Relaxed structures: In2Ge2O7

In In2Ge2O7, one O atom in 28 (4-fold site) was replaced by H, As or Br. All runs used one cell of 44 atoms, in which the atoms and the lattice relaxed.

In2Ge2O7 (Fd-3m), relaxed in HISS:
{"group": "Fd-3m", "origin": 2, "cell": {"a": 9.654}, "sites": [["Ge", "16c", 0, 0, 0], ["In", "16d", 0, 0, 0.5], ["O", "8b", 0.125, 0.125, 0.625], ["O", "48f", 0.0784, 0.375, 0.375]]}

H substituting for O (4-fold site) in In2Ge2O7 (Fd-3m), 1 in 28, relaxed in r2SCAN:
{"group": "P-4m2", "cell": {"a": 6.907, "c": 9.74}, "sites": [["Ge", "4j", 0, 0.2505, 0.1255], ["Ge", "4k", 0.2494, 0.5, 0.3738], ["H", "1d", 0, 0, 0.5], ["In", "4j", 0, 0.2516, 0.6248], ["In", "4k", 0.249, 0.5, 0.876], ["O", "1b", 0.5, 0.5, 0], ["O", "2e", 0, 0, 0.211], ["O", "2f", 0.5, 0.5, 0.2997], ["O", "2g", 0, 0.5, 0.0462], ["O", "2g", 0, 0.5, 0.452], ["O", "2g", 0, 0.5, 0.7507], ["O", "4h", 0.2007, 0.2007, 0], ["O", "4i", 0.2936, 0.2936, 0.5], ["O", "8l", 0.2044, 0.298, 0.2488]]}

H substituting for O (4-fold site) in In2Ge2O7 (Fd-3m), 1 in 28, relaxed in PBEsol:
{"group": "P-4m2", "cell": {"a": 6.923, "c": 9.765}, "sites": [["Ge", "4j", 0, 0.2506, 0.1255], ["Ge", "4k", 0.2493, 0.5, 0.3738], ["H", "1d", 0, 0, 0.5], ["In", "4j", 0, 0.2515, 0.625], ["In", "4k", 0.249, 0.5, 0.8761], ["O", "1b", 0.5, 0.5, 0], ["O", "2e", 0, 0, 0.2122], ["O", "2f", 0.5, 0.5, 0.2991], ["O", "2g", 0, 0.5, 0.0452], ["O", "2g", 0, 0.5, 0.453], ["O", "2g", 0, 0.5, 0.7506], ["O", "4h", 0.2016, 0.2016, 0], ["O", "4i", 0.2922, 0.2922, 0.5], ["O", "8l", 0.2055, 0.2971, 0.2487]]}

H substituting for O (4-fold site) in In2Ge2O7 (Fd-3m), 1 in 28, relaxed in r2SCAN+rVV10:
{"group": "P-4m2", "cell": {"a": 6.891, "c": 9.716}, "sites": [["Ge", "4j", 0, 0.2504, 0.1255], ["Ge", "4k", 0.2495, 0.5, 0.3738], ["H", "1d", 0, 0, 0.5], ["In", "4j", 0, 0.2514, 0.6246], ["In", "4k", 0.249, 0.5, 0.876], ["O", "1b", 0.5, 0.5, 0], ["O", "2e", 0, 0, 0.211], ["O", "2f", 0.5, 0.5, 0.2994], ["O", "2g", 0, 0.5, 0.0461], ["O", "2g", 0, 0.5, 0.4521], ["O", "2g", 0, 0.5, 0.7505], ["O", "4h", 0.2009, 0.2009, 0], ["O", "4i", 0.2936, 0.2936, 0.5], ["O", "8l", 0.2045, 0.2978, 0.2488]]}

H substituting for O (4-fold site) in In2Ge2O7 (Fd-3m), 1 in 28, relaxed in HSE06:
{"group": "P-4m2", "cell": {"a": 6.891, "c": 9.735}, "sites": [["Ge", "4j", 0, 0.2507, 0.1254], ["Ge", "4k", 0.2489, 0.5, 0.3742], ["H", "1d", 0, 0, 0.5], ["In", "4j", 0, 0.2514, 0.6263], ["In", "4k", 0.249, 0.5, 0.8764], ["O", "1b", 0.5, 0.5, 0], ["O", "2e", 0, 0, 0.2115], ["O", "2f", 0.5, 0.5, 0.302], ["O", "2g", 0, 0.5, 0.0462], ["O", "2g", 0, 0.5, 0.4525], ["O", "2g", 0, 0.5, 0.7509], ["O", "4h", 0.2006, 0.2006, 0], ["O", "4i", 0.2916, 0.2916, 0.5], ["O", "8l", 0.2045, 0.2981, 0.2487]]}

As substituting for O (4-fold site) in In2Ge2O7 (Fd-3m), 1 in 28, spin-polarized, relaxed in r2SCAN:
44
Lattice="4.9049 0.0195 4.9951 4.877 -0.0331 -4.9671 -0.0137 10.0145 0.0526" pbc="T T T"
O 4.947 2.041 -4.822
Ge 3.7 8.726 -3.655
Ge 6.176 1.188 -3.627
In 3.697 3.663 -3.558
O 4.989 9.898 -2.849
O 4.345 7.257 -2.681
O 2.441 2.458 -2.373
O 7.243 4.229 -2.414
As 7.182 7.466 -2.391
O 2.538 9.553 -2.383
O 7.386 0.708 -2.306
O 5.276 2.347 -2.311
O 4.731 4.783 -1.932
In 3.654 1.11 -1.294
In 8.357 5.686 -1.29
Ge 3.627 6.158 -1.34
Ge 8.643 1.38 -1.098
Ge 6.03 3.652 -1.135
In 1.326 3.641 -1.038
In 6.434 9.216 -0.953
O 2.378 7.468 -0.703
O 7.362 2.548 -0.258
O 4.811 6.964 -0.085
O 9.706 4.865 0.033
O 2.787 4.971 0.013
O 6.755 5.017 0.026
O 4.951 0.114 0.077
O 7.97 0.111 0.143
O 2.078 9.994 0.099
O 4.898 2.972 0.172
O 2.492 2.462 0.547
O 7.238 7.644 0.638
In 1.052 6.426 0.769
In 3.737 8.582 0.872
Ge 6.052 6.306 1.246
Ge 3.629 3.763 1.295
In 5.962 1.445 1.414
O 4.73 5.134 1.962
O 5.311 7.707 2.364
O 7.213 5.418 2.51
O 4.51 2.69 2.677
O 5.048 0.258 3.054
Ge 6.077 8.856 3.68
O 4.891 8.134 4.935

As substituting for O (4-fold site) in In2Ge2O7 (Fd-3m), 1 in 28, spin-polarized, relaxed in PBEsol:
44
Lattice="4.9144 0.0206 5.0029 4.8868 -0.0334 -4.9753 -0.0127 10.0342 0.054" pbc="T T T"
O 4.955 2.058 -4.832
Ge 3.712 8.746 -3.657
Ge 6.183 1.193 -3.632
In 3.69 3.685 -3.568
O 5.001 9.917 -2.842
O 4.363 7.269 -2.687
O 2.448 2.466 -2.376
O 7.262 4.248 -2.421
As 7.159 7.481 -2.39
O 2.542 9.587 -2.387
O 7.401 0.699 -2.311
O 5.282 2.352 -2.32
O 4.747 4.794 -1.943
In 3.659 1.123 -1.278
In 8.379 5.715 -1.302
Ge 3.638 6.169 -1.338
Ge 8.661 1.384 -1.103
Ge 6.047 3.657 -1.14
In 1.323 3.646 -1.045
In 6.437 9.244 -0.949
O 2.39 7.485 -0.695
O 7.376 2.551 -0.252
O 4.828 6.987 -0.083
O 9.722 4.875 0.024
O 2.787 4.98 0.012
O 6.784 5.022 0.03
O 4.952 0.112 0.088
O 7.977 0.118 0.148
O 2.081 10.013 0.1
O 4.907 2.963 0.166
O 2.5 2.462 0.536
O 7.257 7.663 0.63
In 1.058 6.429 0.76
In 3.749 8.596 0.906
Ge 6.068 6.319 1.248
Ge 3.641 3.766 1.295
In 5.989 1.437 1.418
O 4.746 5.14 1.97
O 5.324 7.718 2.372
O 7.233 5.419 2.512
O 4.529 2.692 2.676
O 5.052 0.254 3.049
Ge 6.095 8.879 3.694
O 4.895 8.142 4.938

As substituting for O (4-fold site) in In2Ge2O7 (Fd-3m), 1 in 28, spin-polarized, relaxed in r2SCAN+rVV10:
44
Lattice="4.8909 0.0213 4.9794 4.8663 -0.0311 -4.9547 -0.0097 9.9867 0.0525" pbc="T T T"
O 4.935 2.039 -4.815
Ge 6.156 1.189 -3.623
In 3.69 3.655 -3.557
Ge 3.693 8.705 -3.642
O 4.979 9.872 -2.837
O 4.341 7.24 -2.67
O 2.439 2.456 -2.372
O 7.229 4.222 -2.416
As 7.162 7.449 -2.381
O 2.528 9.536 -2.377
O 7.369 0.707 -2.31
O 5.266 2.344 -2.313
O 4.728 4.775 -1.931
In 3.641 1.127 -1.27
In 8.344 5.679 -1.291
Ge 3.625 6.144 -1.332
Ge 8.621 1.378 -1.103
In 1.322 3.643 -1.054
Ge 6.02 3.644 -1.138
In 6.41 9.198 -0.956
O 2.379 7.452 -0.699
O 7.346 2.544 -0.266
O 4.807 6.948 -0.082
O 9.686 4.853 0.029
O 2.786 4.962 0.014
O 6.747 5.001 0.028
O 4.932 0.116 0.082
O 7.94 0.12 0.143
O 2.066 9.965 0.099
O 4.886 2.959 0.16
O 2.488 2.453 0.533
O 7.222 7.627 0.639
In 1.055 6.402 0.773
In 3.73 8.562 0.882
Ge 6.042 6.291 1.243
Ge 3.625 3.749 1.285
In 5.967 1.426 1.408
O 4.729 5.113 1.958
O 5.297 7.68 2.363
O 7.198 5.405 2.505
O 4.502 2.678 2.66
O 5.025 0.25 3.042
Ge 6.062 8.833 3.674
O 4.874 8.11 4.921

As substituting for O (4-fold site) in In2Ge2O7 (Fd-3m), 1 in 28, spin-polarized, relaxed in HISS:
44
Lattice="4.8598 0.0222 4.9666 4.8287 -0.0433 -4.9355 -0.0213 9.9399 0.0657" pbc="T T T"
O 4.898 2.017 -4.768
Ge 3.681 8.63 -3.631
In 3.703 3.579 -3.518
O 4.953 9.807 -2.84
O 4.333 7.177 -2.673
O 7.153 4.183 -2.365
As 7.091 7.402 -2.364
O 2.532 9.439 -2.362
O 7.325 0.704 -2.27
O 5.222 2.302 -2.265
O 2.413 2.423 -2.348
O 4.644 4.708 -1.897
In 3.632 1.04 -1.342
In 8.238 5.621 -1.251
Ge 3.585 6.109 -1.35
Ge 8.566 1.372 -1.071
Ge 5.951 3.615 -1.099
In 1.323 3.601 -1.01
In 6.407 9.14 -0.9
O 2.354 7.417 -0.719
O 7.278 2.515 -0.232
O 4.746 6.903 -0.085
O 9.601 4.819 0.046
O 2.735 4.945 0.025
O 6.651 4.981 0.037
O 4.92 0.111 0.066
O 7.94 0.087 0.135
O 2.082 9.934 0.108
O 4.835 2.974 0.208
O 2.446 2.474 0.586
In 1.063 6.38 0.723
O 7.173 7.576 0.65
In 3.684 8.505 0.832
Ge 1.312 1.202 1.336
Ge 3.572 3.76 1.308
Ge 5.975 6.265 1.252
In 5.857 1.477 1.41
O 4.638 5.131 1.957
O 5.228 7.678 2.333
O 7.109 5.396 2.515
O 4.459 2.699 2.696
O 5.037 0.293 3.047
Ge 6.006 8.783 3.627
O 4.866 8.08 4.903

Br substituting for O (4-fold site) in In2Ge2O7 (Fd-3m), 1 in 28, relaxed in r2SCAN:
44
Lattice="5.0348 -0.02 4.9973 4.9435 0.066 -4.906 0.0462 10.0186 -0.0861" pbc="T T T"
O 4.928 4.871 -4.832
Ge 6.097 1.407 -3.699
In 6.096 5.795 -3.396
O 5.06 9.99 -3.113
O 4.604 7.415 -2.609
O 5.331 2.521 -2.383
O 2.528 5.467 -2.386
O 7.36 4.443 -2.323
O 4.939 4.98 -1.791
In 5.717 8.782 -1.393
Ge 1.409 8.868 -1.432
In 3.704 1.679 -1.078
Ge 6.163 3.716 -1.077
Ge 3.743 6.292 -1.14
O 2.837 7.869 -0.645
O 7.342 2.392 -0.384
O 2.002 0.253 -0.193
O 8.046 9.931 -0.177
O 4.988 0.284 -0.088
O 0.246 8.103 -0.144
O 5.204 7.081 -0.038
O 9.845 2.037 0.087
O 4.854 3.096 0.093
O 6.937 4.846 0.202
O 2.991 5.277 0.253
O 2.342 2.701 0.446
O 7.849 7.285 0.472
In 3.613 9.288 0.924
Ge 8.858 8.736 1.092
In 6.501 1.013 1.211
Ge 6.44 6.288 1.238
In 8.496 3.761 1.251
Ge 3.698 3.852 1.346
O 4.999 5.036 2.162
O 2.522 0.618 2.322
O 7.593 9.506 2.261
Br 2.738 7.51 2.434
O 7.404 2.454 2.498
O 5.807 7.465 2.499
O 4.407 2.551 2.555
O 5.049 0.016 2.826
Ge 3.736 1.192 3.665
In 6.009 3.544 3.656
In 4.471 6.377 3.861

Br substituting for O (4-fold site) in In2Ge2O7 (Fd-3m), 1 in 28, relaxed in PBEsol:
44
Lattice="5.0421 -0.0247 5.0089 4.9501 0.0603 -4.9169 0.0357 10.0328 -0.085" pbc="T T T"
O 4.941 4.869 -4.844
Ge 6.102 1.406 -3.712
In 6.095 5.804 -3.398
O 5.049 10.005 -3.104
O 4.61 7.422 -2.606
O 5.323 2.528 -2.397
O 2.519 5.453 -2.377
O 7.373 4.456 -2.321
O 4.94 4.982 -1.795
In 5.751 8.798 -1.394
In 3.7 1.667 -1.087
Ge 6.168 3.713 -1.079
Ge 3.747 6.308 -1.136
O 2.833 7.888 -0.639
O 7.345 2.377 -0.381
O 2.008 0.261 -0.202
O 8.023 9.917 -0.19
O 4.996 0.277 -0.094
O 0.245 8.106 -0.128
O 5.206 7.104 -0.032
O 9.845 2.035 0.091
O 4.857 3.078 0.093
O 6.958 4.834 0.209
O 2.983 5.29 0.262
O 2.339 2.709 0.435
O 7.855 7.275 0.473
In 3.609 9.292 0.918
Ge 8.857 8.74 1.1
In 6.491 1.017 1.219
In 8.521 3.737 1.245
Ge 3.695 3.854 1.345
Ge 6.436 6.277 1.252
O 5.004 5.047 2.167
O 2.521 0.604 2.322
O 7.587 9.526 2.264
Br 2.745 7.512 2.435
O 7.415 2.449 2.5
O 5.793 7.465 2.517
O 4.429 2.555 2.561
O 5.049 0.007 2.82
In 6.034 3.573 3.647
Ge 6.439 8.853 3.574
Ge 3.737 1.186 3.671
In 4.458 6.378 3.886

Br substituting for O (4-fold site) in In2Ge2O7 (Fd-3m), 1 in 28, relaxed in r2SCAN+rVV10:
44
Lattice="5.0168 -0.0239 4.9851 4.9272 0.0617 -4.8955 0.0379 9.9844 -0.0857" pbc="T T T"
O 4.914 4.843 -4.823
Ge 6.073 1.4 -3.698
In 6.074 5.774 -3.393
O 5.02 9.969 -3.096
O 4.586 7.4 -2.59
O 5.308 2.522 -2.392
O 2.513 5.438 -2.375
O 7.344 4.423 -2.317
O 4.925 4.968 -1.785
Ge 1.39 8.837 -1.424
In 5.74 8.768 -1.387
In 3.69 1.653 -1.095
Ge 6.142 3.7 -1.08
Ge 3.731 6.278 -1.137
O 2.812 7.839 -0.638
O 7.312 2.373 -0.389
O 1.991 0.254 -0.194
O 7.989 9.873 -0.186
O 4.97 0.281 -0.093
O 0.24 8.08 -0.126
O 5.18 7.068 -0.03
O 9.801 2.018 0.083
O 4.837 3.073 0.085
O 6.916 4.823 0.198
O 2.978 5.255 0.249
O 2.33 2.691 0.44
O 7.815 7.249 0.48
In 3.597 9.243 0.915
Ge 8.814 8.702 1.102
In 6.455 1.019 1.213
In 8.474 3.732 1.243
Ge 6.403 6.254 1.241
Ge 3.684 3.83 1.334
O 4.982 5.016 2.147
O 2.501 0.603 2.318
O 7.552 9.478 2.26
Br 2.737 7.468 2.423
O 7.377 2.439 2.487
O 4.401 2.529 2.536
O 5.776 7.431 2.504
O 5.02 0.003 2.819
In 6 3.544 3.637
Ge 3.715 1.18 3.655
In 4.442 6.349 3.869

Br substituting for O (4-fold site) in In2Ge2O7 (Fd-3m), 1 in 28, relaxed in HSE06:
44
Lattice="5.0315 -0.0151 4.9882 4.9444 0.0744 -4.9012 0.0595 10.0158 -0.0897" pbc="T T T"
O 4.929 4.889 -4.824
Ge 6.101 1.413 -3.688
In 6.099 5.799 -3.385
O 5.093 9.971 -3.126
O 4.617 7.401 -2.63
O 5.337 2.507 -2.362
O 2.541 5.494 -2.398
O 7.35 4.453 -2.323
O 4.931 4.97 -1.797
In 5.677 8.766 -1.404
Ge 1.429 8.873 -1.444
In 3.704 1.701 -1.057
Ge 6.161 3.715 -1.075
Ge 3.747 6.287 -1.141
O 2.865 7.879 -0.661
O 7.344 2.402 -0.379
O 2.008 0.255 -0.194
O 0.262 8.094 -0.169
O 8.082 9.95 -0.18
O 4.99 0.279 -0.083
O 5.218 7.069 -0.061
O 9.85 2.048 0.089
O 4.85 3.111 0.1
O 6.93 4.85 0.203
O 2.992 5.288 0.258
O 7.864 7.296 0.446
O 2.34 2.705 0.453
In 3.618 9.301 0.924
Ge 8.878 8.74 1.065
In 6.527 1.012 1.198
Ge 6.46 6.308 1.218
In 8.48 3.799 1.263
Ge 3.698 3.866 1.352
O 4.999 5.036 2.169
O 7.613 9.501 2.239
O 2.533 0.628 2.315
Br 2.733 7.528 2.434
O 7.403 2.471 2.499
O 5.815 7.479 2.469
O 4.391 2.563 2.562
O 5.061 0.034 2.822
Ge 3.74 1.196 3.661
In 5.979 3.516 3.668
In 4.494 6.382 3.829
